Relaxed structures: TaNb2WC4

Films of TaNb2WC4 with (11-20) faces were cut to different thicknesses. Each has the bulk's composition, and bare surfaces. The in-plane lattice was held at the bulk's, and all atoms relaxed.

The (11-20) surface of TaNb2WC4 (R3m), 4.7 Å film, relaxed in r2SCAN:
24
Lattice="10.4163 0.0013 0 -0.9505 5.3644 0 0 0 16.1272" pbc="T T F"
C 9.019 0.691 6.498
C 6.109 1.973 6.483
C 3.262 3.28 6.464
C 0.564 4.783 6.479
Nb -0.451 2.722 6.647
Nb 7.073 4.022 6.64
Ta 4.234 5.325 6.634
W 2.387 1.347 6.763
Nb 10.386 0.038 8.064
C 3.822 0.621 8.064
Nb 7.575 1.34 8.064
C 0.952 2.053 8.064
Ta 4.752 2.647 8.064
C 8.503 3.376 8.064
W 1.875 4.031 8.064
C 5.647 4.678 8.064
W 2.387 1.347 9.364
Nb -0.451 2.722 9.48
Nb 7.073 4.022 9.487
Ta 4.234 5.325 9.493
C 9.019 0.691 9.629
C 6.109 1.973 9.644
C 0.564 4.783 9.648
C 3.262 3.28 9.664

The (11-20) surface of TaNb2WC4 (R3m), 4.7 Å film, relaxed in PBEsol:
24
Lattice="10.3551 0.0016 0 -0.9448 5.3321 0 0 0 16.1272" pbc="T T F"
C 8.963 0.683 6.501
C 6.079 1.968 6.487
C 3.24 3.268 6.468
C 0.551 4.746 6.482
Nb -0.448 2.703 6.648
Nb 7.041 3.996 6.645
Ta 4.207 5.297 6.64
W 2.367 1.338 6.758
Nb 10.332 0.034 8.064
C 3.79 0.623 8.064
Nb 7.534 1.331 8.064
C 0.94 2.039 8.064
Ta 4.723 2.636 8.064
C 8.465 3.35 8.064
W 1.869 4.003 8.064
C 5.621 4.653 8.064
W 2.367 1.338 9.369
Nb -0.448 2.703 9.479
Nb 7.041 3.996 9.482
Ta 4.207 5.297 9.487
C 8.963 0.683 9.626
C 6.079 1.968 9.641
C 0.551 4.746 9.645
C 3.24 3.268 9.66

The (11-20) surface of TaNb2WC4 (R3m), 6.3 Å film, relaxed in r2SCAN:
32
Lattice="10.4163 0.0013 0 -0.9505 5.3644 0 0 0 17.6908" pbc="T T F"
C 0.52 4.792 6.418
C 8.988 0.636 6.494
C 6.11 1.939 6.496
C 3.279 3.303 6.482
Nb -0.405 2.769 6.646
Nb 7.114 4.069 6.632
Ta 4.214 5.352 6.667
W 2.362 1.289 6.817
W 1.884 3.998 7.842
Ta 4.738 2.674 7.949
Nb 10.406 0.021 7.969
Nb 7.581 1.356 7.96
C 8.529 3.377 7.996
C 5.65 4.684 8.012
C 3.781 0.621 8.088
C 0.974 2.045 8.055
C 3.306 3.303 9.603
C 0.499 4.727 9.636
C 9.004 0.695 9.695
C 6.126 2.002 9.679
Nb 9.93 2.704 9.722
Nb 7.106 4.038 9.731
Ta 4.263 5.356 9.741
W 2.36 1.316 9.849
W 1.887 3.972 10.874
Nb 0.071 0.087 11.045
Ta 4.689 2.67 11.024
Nb 7.589 1.387 11.059
C 3.754 0.621 11.209
C 8.513 3.318 11.197
C 5.635 4.621 11.195
C 0.996 2.109 11.273

The (11-20) surface of TaNb2WC4 (R3m), 6.3 Å film, relaxed in PBEsol:
32
Lattice="10.3551 0.0016 0 -0.9448 5.3321 0 0 0 17.6908" pbc="T T F"
C 8.951 0.67 6.499
C 6.086 1.951 6.493
C 3.251 3.27 6.476
C 0.527 4.761 6.464
Nb 7.058 4.017 6.647
Nb -0.426 2.698 6.667
Ta 4.19 5.314 6.676
W 2.359 1.322 6.825
W 1.871 3.991 7.889
Nb 10.346 0.01 7.977
Nb 7.532 1.338 7.974
Ta 4.715 2.66 7.967
C 8.477 3.347 8.012
C 5.623 4.658 8.026
C 3.761 0.628 8.093
C 0.959 2.033 8.076
C 3.288 3.294 9.597
C 0.487 4.699 9.615
C 8.95 0.681 9.679
C 6.096 1.992 9.665
Nb 9.873 2.677 9.714
Nb 7.06 4.004 9.717
Ta 4.243 5.326 9.724
W 2.343 1.325 9.802
W 1.887 3.988 10.866
Nb 0.046 0.032 11.024
Nb 7.531 1.351 11.044
Ta 4.663 2.648 11.015
C 3.724 0.604 11.215
C 1 2.095 11.227
C 8.478 3.336 11.191
C 5.614 4.617 11.198

The (11-20) surface of TaNb2WC4 (R3m), 7.8 Å film, relaxed in r2SCAN:
40
Lattice="10.4163 0.0013 0 -0.9505 5.3644 0 0 0 19.2544" pbc="T T F"
C 0.51 4.792 6.397
C 8.999 0.69 6.482
C 6.114 1.99 6.467
C 3.262 3.298 6.457
Nb -0.448 2.764 6.626
Nb 7.052 4.014 6.632
Ta 4.206 5.326 6.65
W 2.366 1.357 6.781
W 1.828 4.106 7.825
Nb 10.349 0.026 7.914
Nb 7.572 1.376 7.926
C 0.992 2.06 8.049
Ta 4.698 2.638 7.97
C 8.534 3.368 7.993
C 5.649 4.667 8.034
C 3.809 0.621 8.058
C 9.043 0.678 9.627
W 2.525 1.182 9.627
C 6.149 1.972 9.627
Nb -0.38 2.708 9.627
C 3.299 3.292 9.627
Nb 7.134 4.016 9.627
C 0.588 4.688 9.627
Ta 4.291 5.277 9.627
C 3.809 0.621 11.196
C 0.992 2.06 11.205
C 5.649 4.667 11.22
Nb 10.349 0.026 11.341
Nb 7.572 1.376 11.329
Ta 4.698 2.638 11.284
C 8.534 3.368 11.261
W 1.828 4.106 11.429
W 2.366 1.357 12.473
Nb -0.448 2.764 12.628
Nb 7.052 4.014 12.623
Ta 4.206 5.326 12.605
C 8.999 0.69 12.773
C 6.114 1.99 12.787
C 3.262 3.298 12.798
C 0.51 4.792 12.857

The (11-20) surface of TaNb2WC4 (R3m), 7.8 Å film, relaxed in PBEsol:
40
Lattice="10.3551 0.0016 0 -0.9448 5.3321 0 0 0 19.2544" pbc="T T F"
C 0.509 4.761 6.413
C 8.948 0.679 6.493
C 6.083 1.979 6.476
C 3.245 3.273 6.458
Nb -0.438 2.723 6.651
Nb 7.033 3.997 6.655
Ta 4.185 5.306 6.663
W 2.356 1.344 6.782
W 1.834 4.057 7.854
Nb 10.318 0.016 7.951
Nb 7.535 1.355 7.955
Ta 4.684 2.632 7.984
C 8.485 3.343 8.023
C 5.617 4.648 8.048
C 3.772 0.627 8.072
C 0.985 2.037 8.074
C 8.976 0.678 9.627
W 2.456 1.23 9.627
C 6.103 1.971 9.627
Nb -0.424 2.691 9.627
C 3.241 3.297 9.627
Nb 7.08 3.995 9.627
C 0.572 4.657 9.627
Ta 4.246 5.265 9.627
C 3.772 0.627 11.182
C 0.985 2.037 11.18
C 8.485 3.343 11.231
C 5.617 4.648 11.206
Nb 10.318 0.016 11.304
Nb 7.535 1.355 11.299
Ta 4.684 2.632 11.27
W 1.834 4.057 11.401
W 2.356 1.344 12.473
Nb -0.438 2.723 12.604
Nb 7.033 3.997 12.6
Ta 4.185 5.306 12.591
C 8.948 0.679 12.762
C 6.083 1.979 12.779
C 3.245 3.273 12.797
C 0.509 4.761 12.842
